Relaxed structures: MoSn2

Biaxial strain was applied to MoSn2 in the (0001) plane. Positive strain is tensile. The atoms and the rest of the lattice relaxed, so that the only stress is the imposed one.

MoSn2 (P6222), -1.6% biaxial strain in the (0001) plane, relaxed in PBEsol:
{"group": "P6_222", "cell": {"a": 5.095, "c": 7.489}, "sites": [["Mo", "3d", 0, 0.5, "1/6"], ["Sn", "6j", 0.1688, 0.3376, 0.5]]}

MoSn2 (P6222), -0.8% biaxial strain in the (0001) plane, relaxed in PBEsol:
{"group": "P6_222", "cell": {"a": 5.137, "c": 7.45}, "sites": [["Mo", "3d", 0, 0.5, "1/6"], ["Sn", "6j", 0.1691, 0.3381, 0.5]]}

MoSn2 (P6222), +0.8% biaxial strain in the (0001) plane, relaxed in PBEsol:
{"group": "P6_222", "cell": {"a": 5.22, "c": 7.375}, "sites": [["Mo", "3d", 0, 0.5, "1/6"], ["Sn", "6j", 0.1696, 0.3393, 0.5]]}

MoSn2 (P6222), +1.6% biaxial strain in the (0001) plane, relaxed in PBEsol:
{"group": "P6_222", "cell": {"a": 5.261, "c": 7.339}, "sites": [["Mo", "3d", 0, 0.5, "1/6"], ["Sn", "6j", 0.17, 0.3399, 0.5]]}

MoSn2 (P6222), +1.6% biaxial strain in the (0001) plane, other dimensions held, relaxed in PBEsol:
{"group": "P6_222", "cell": {"a": 5.261, "c": 7.412}, "sites": [["Mo", "3d", 0, 0.5, "1/6"], ["Sn", "6j", 0.1698, 0.3397, 0.5]]}
